Relaxed structures: LaYO3

Films of LaYO3 with (100) faces were cut to different thicknesses. Each has the bulk's composition, and bare surfaces. The in-plane lattice was held at the bulk's, and all atoms relaxed.

The (100) surface of LaYO3 (Pnma), 6.0 Å film, relaxed in HSE06:
20
Lattice="8.5308 0 0 0 5.864 0 0 0 18.3836" pbc="T T F"
O 4.412 4.931 6.825
O 8.384 4.931 6.825
La 2.133 5.658 7.395
O 6.398 2.16 7.485
Y 4.368 3.011 7.826
Y 8.428 3.011 7.826
La 6.398 5.753 7.822
O 2.133 3.515 8.065
O 0.638 1.107 8.781
O 3.627 1.107 8.781
O 4.904 4.039 9.602
O 7.892 4.039 9.602
O 6.398 0.583 10.318
Y 0.103 0.079 10.558
Y 4.163 0.079 10.558
La 2.133 2.821 10.562
O 2.133 5.092 10.899
La 6.398 2.726 10.989
O 0.147 1.999 11.558
O 4.119 1.999 11.558

The (100) surface of LaYO3 (Pnma), 6.0 Å film, relaxed in PBEsol:
20
Lattice="8.4719 0 0 0 5.8409 0 0 0 18.3836" pbc="T T F"
O 4.371 4.927 6.842
O 8.337 4.927 6.842
La 2.118 5.642 7.415
O 6.354 2.14 7.497
Y 4.338 2.995 7.812
Y 8.37 2.995 7.812
La 6.354 5.719 7.867
O 2.118 3.483 8.057
O 0.637 1.109 8.805
O 3.599 1.109 8.805
O 4.873 4.029 9.578
O 7.835 4.029 9.578
O 6.354 0.563 10.326
La 2.118 2.798 10.516
Y 0.102 0.074 10.572
Y 4.134 0.074 10.572
O 2.118 5.061 10.886
La 6.354 2.722 10.968
O 0.135 2.007 11.541
O 4.101 2.007 11.541

The (100) surface of LaYO3 (Pnma), 6.0 Å film, relaxed in r2SCAN:
20
Lattice="8.527 0 0 0 5.884 0 0 0 18.3836" pbc="T T F"
O 4.407 4.956 6.818
O 8.383 4.956 6.818
La 2.132 5.684 7.397
O 6.395 2.166 7.49
Y 4.364 3.019 7.807
Y 8.427 3.019 7.807
La 6.395 5.768 7.838
O 2.132 3.512 8.041
O 0.628 1.113 8.794
O 3.635 1.113 8.794
O 4.892 4.054 9.59
O 7.899 4.054 9.59
O 6.395 0.57 10.342
La 2.132 2.826 10.546
Y 0.1 0.077 10.577
Y 4.163 0.077 10.577
O 2.132 5.108 10.894
La 6.395 2.742 10.987
O 0.144 2.014 11.565
O 4.119 2.014 11.565

The (100) surface of LaYO3 (Pnma), 9.1 Å film, relaxed in HSE06:
30
Lattice="8.5308 0 0 0 5.864 0 0 0 21.4049" pbc="T T F"
O 4.429 5.085 6.881
O 8.367 5.085 6.881
O 6.398 2.251 7.344
La 2.133 5.788 7.529
Y 4.381 3.084 7.725
Y 8.415 3.084 7.725
La 6.398 0.029 7.862
O 2.133 3.544 7.897
O 0.633 1.251 8.89
O 3.632 1.251 8.89
O 4.83 4.036 9.561
O 7.966 4.036 9.561
La 2.133 2.783 10.325
O 6.398 0.748 10.419
Y 0 0 10.702
Y 4.265 0 10.702
O 2.133 5.116 10.986
La 6.398 3.081 11.08
O 0.565 1.827 11.844
O 3.701 1.827 11.844
O 4.898 4.613 12.515
O 7.898 4.613 12.515
O 6.398 2.32 13.508
La 2.133 5.835 13.543
Y 0.115 2.78 13.68
Y 4.15 2.78 13.68
La 6.398 0.076 13.876
O 2.133 3.613 14.061
O 0.164 0.779 14.524
O 4.101 0.779 14.524

The (100) surface of LaYO3 (Pnma), 9.1 Å film, relaxed in PBEsol:
30
Lattice="8.4719 0 0 0 5.8409 0 0 0 21.4049" pbc="T T F"
O 4.39 5.076 6.906
O 8.318 5.076 6.906
O 6.354 2.231 7.352
La 2.118 5.77 7.547
Y 4.35 3.068 7.729
Y 8.357 3.068 7.729
La 6.354 0.023 7.904
O 2.118 3.522 7.909
O 0.626 1.25 8.907
O 3.61 1.25 8.907
O 4.801 4.021 9.561
O 7.907 4.021 9.561
La 2.118 2.777 10.322
O 6.354 0.746 10.426
Y 0 0 10.702
Y 4.236 0 10.702
O 2.118 5.095 10.979
La 6.354 3.064 11.083
O 0.565 1.819 11.844
O 3.671 1.819 11.844
O 4.862 4.591 12.498
O 7.846 4.591 12.498
O 6.354 2.319 13.496
La 2.118 5.818 13.501
Y 0.114 2.773 13.676
Y 4.122 2.773 13.676
La 6.354 0.071 13.858
O 2.118 3.61 14.053
O 0.154 0.765 14.499
O 4.082 0.765 14.499

The (100) surface of LaYO3 (Pnma), 9.1 Å film, relaxed in r2SCAN:
30
Lattice="8.527 0 0 0 5.884 0 0 0 21.4049" pbc="T T F"
O 4.425 5.104 6.87
O 8.365 5.104 6.87
O 6.395 2.254 7.336
La 2.132 5.808 7.523
Y 4.377 3.089 7.709
Y 8.413 3.089 7.709
La 6.395 0.023 7.867
O 2.132 3.543 7.883
O 0.62 1.253 8.887
O 3.643 1.253 8.887
O 4.823 4.049 9.553
O 7.967 4.049 9.553
La 2.132 2.799 10.324
O 6.395 0.747 10.436
Y 0 0 10.702
Y 4.263 0 10.702
O 2.132 5.137 10.968
La 6.395 3.085 11.081
O 0.56 1.835 11.852
O 3.704 1.835 11.852
O 4.884 4.631 12.518
O 7.907 4.631 12.518
O 6.395 2.341 13.521
La 2.132 5.861 13.538
Y 0.114 2.795 13.696
Y 4.15 2.795 13.696
La 6.395 0.076 13.881
O 2.132 3.63 14.069
O 0.162 0.78 14.535
O 4.102 0.78 14.535

The (100) surface of LaYO3 (Pnma), 12.1 Å film, relaxed in HSE06:
40
Lattice="8.5308 0 0 0 5.864 0 0 0 24.4263" pbc="T T F"
O 4.419 5.042 6.894
O 8.377 5.042 6.894
O 6.398 2.226 7.296
La 2.133 5.737 7.545
Y 4.378 3.039 7.742
Y 8.418 3.039 7.742
La 6.398 0.008 7.802
O 2.133 3.495 7.907
O 0.639 1.214 8.891
O 3.627 1.214 8.891
O 4.831 3.943 9.601
O 7.965 3.943 9.601
O 6.398 0.729 10.271
La 2.133 2.715 10.36
Y 4.298 5.829 10.664
Y 8.499 5.829 10.664
O 2.133 5.07 10.915
La 6.398 2.982 11.091
O 0.605 1.704 11.919
O 3.66 1.704 11.919
O 4.871 4.636 12.507
O 7.926 4.636 12.507
La 2.133 0.05 13.336
O 6.398 2.138 13.512
Y 0.032 2.897 13.762
Y 4.233 2.897 13.762
La 6.398 5.647 14.066
O 2.133 3.661 14.155
O 0.566 1.011 14.826
O 3.7 1.011 14.826
O 4.904 4.146 15.535
O 7.892 4.146 15.535
O 6.398 0.563 16.52
La 2.133 2.939 16.624
Y 0.113 0.107 16.685
Y 4.153 0.107 16.685
La 6.398 2.805 16.882
O 2.133 5.158 17.131
O 0.154 2.11 17.533
O 4.112 2.11 17.533

The (100) surface of LaYO3 (Pnma), 12.1 Å film, relaxed in PBEsol:
40
Lattice="8.4719 0 0 0 5.8409 0 0 0 24.4263" pbc="T T F"
O 4.38 5.03 6.924
O 8.328 5.03 6.924
O 6.354 2.204 7.307
La 2.118 5.718 7.567
La 6.354 0 7.847
Y 4.349 3.022 7.753
Y 8.359 3.022 7.753
O 2.118 3.474 7.929
O 0.633 1.213 8.912
O 3.603 1.213 8.912
O 4.804 3.929 9.607
O 7.904 3.929 9.607
O 6.354 0.732 10.284
La 2.118 2.708 10.363
Y 4.268 5.807 10.671
Y 8.44 5.807 10.671
O 2.118 5.051 10.913
La 6.354 2.971 11.103
O 0.603 1.695 11.924
O 3.633 1.695 11.924
O 4.839 4.616 12.503
O 7.869 4.616 12.503
La 2.118 0.05 13.324
O 6.354 2.13 13.513
Y 0.032 2.887 13.755
Y 4.204 2.887 13.755
O 2.118 3.653 14.142
La 6.354 5.629 14.064
O 0.568 1.008 14.819
O 3.668 1.008 14.819
O 4.869 4.134 15.514
O 7.838 4.134 15.514
O 6.354 0.553 16.498
La 2.118 2.92 16.579
Y 0.113 0.101 16.673
Y 4.123 0.101 16.673
La 6.354 2.798 16.859
O 2.118 5.125 17.12
O 0.144 2.11 17.503
O 4.092 2.11 17.503

The (100) surface of LaYO3 (Pnma), 12.1 Å film, relaxed in r2SCAN:
40
Lattice="8.527 0 0 0 5.884 0 0 0 24.4263" pbc="T T F"
O 4.415 5.058 6.875
O 8.375 5.058 6.875
O 6.395 2.227 7.283
La 2.132 5.758 7.529
Y 4.375 3.044 7.721
Y 8.415 3.044 7.721
La 6.395 5.883 7.802
O 2.132 3.498 7.893
O 0.628 1.216 8.88
O 3.636 1.216 8.88
O 4.828 3.959 9.587
O 7.963 3.959 9.587
O 6.395 0.732 10.28
La 2.132 2.733 10.354
Y 4.295 5.851 10.66
Y 8.495 5.851 10.66
O 2.132 5.096 10.9
La 6.395 2.988 11.086
O 0.594 1.718 11.914
O 3.669 1.718 11.914
O 4.858 4.66 12.512
O 7.933 4.66 12.512
La 2.132 0.046 13.34
O 6.395 2.154 13.526
Y 0.032 2.909 13.766
Y 4.232 2.909 13.766
O 2.132 3.674 14.146
La 6.395 5.675 14.072
O 0.564 1.017 14.839
O 3.699 1.017 14.839
O 4.891 4.157 15.546
O 7.899 4.157 15.546
O 6.395 0.556 16.533
La 2.132 2.941 16.625
Y 0.112 0.102 16.705
Y 4.152 0.102 16.705
La 6.395 2.816 16.897
O 2.132 5.169 17.144
O 0.152 2.116 17.552
O 4.112 2.116 17.552
